Relaxed structures: VMoS2Se2

Biaxial strain was applied to VMoS2Se2 in the (0001) plane. Positive strain is tensile. Indices refer to the conventional cell of the ordered crystal (P-6m2). The atoms and the rest of the lattice relaxed, so that the only stress is the imposed one.

VMoS2Se2 (P-6m2), +0.8% biaxial strain in the (0001) plane, spin-polarized, relaxed in PBE+D3(BJ) (VASP):
{"group": "P-6m2", "cell": {"a": 3.232, "c": 12.219}, "sites": [["Mo", "1f", "2/3", "1/3", 0.5], ["S", "2h", "1/3", "2/3", 0.3742], ["Se", "2i", "2/3", "1/3", 0.132], ["V", "1c", "1/3", "2/3", 0]]}

VMoS2Se2 (P-6m2), +1.6% biaxial strain in the (0001) plane, spin-polarized, relaxed in PBE+D3(BJ) (VASP):
{"group": "P-6m2", "cell": {"a": 3.258, "c": 12.182}, "sites": [["Mo", "1f", "2/3", "1/3", 0.5], ["S", "2h", "1/3", "2/3", 0.3744], ["Se", "2i", "2/3", "1/3", 0.1318], ["V", "1c", "1/3", "2/3", 0]]}

VMoS2Se2 (P-6m2), +2.4% biaxial strain in the (0001) plane, spin-polarized, relaxed in PBE+D3(BJ) (VASP):
{"group": "P-6m2", "cell": {"a": 3.284, "c": 12.147}, "sites": [["Mo", "1f", "2/3", "1/3", 0.5], ["S", "2h", "1/3", "2/3", 0.3747], ["Se", "2i", "2/3", "1/3", 0.1316], ["V", "1c", "1/3", "2/3", 0]]}

VMoS2Se2 (P-6m2), +2.4% biaxial strain in the (0001) plane, other dimensions held, spin-polarized, relaxed in PBE+D3(BJ) (VASP):
{"group": "P-6m2", "cell": {"a": 3.284, "c": 12.257}, "sites": [["Mo", "1f", "2/3", "1/3", 0.5], ["S", "2h", "1/3", "2/3", 0.3757], ["Se", "2i", "2/3", "1/3", 0.1306], ["V", "1c", "1/3", "2/3", 0]]}
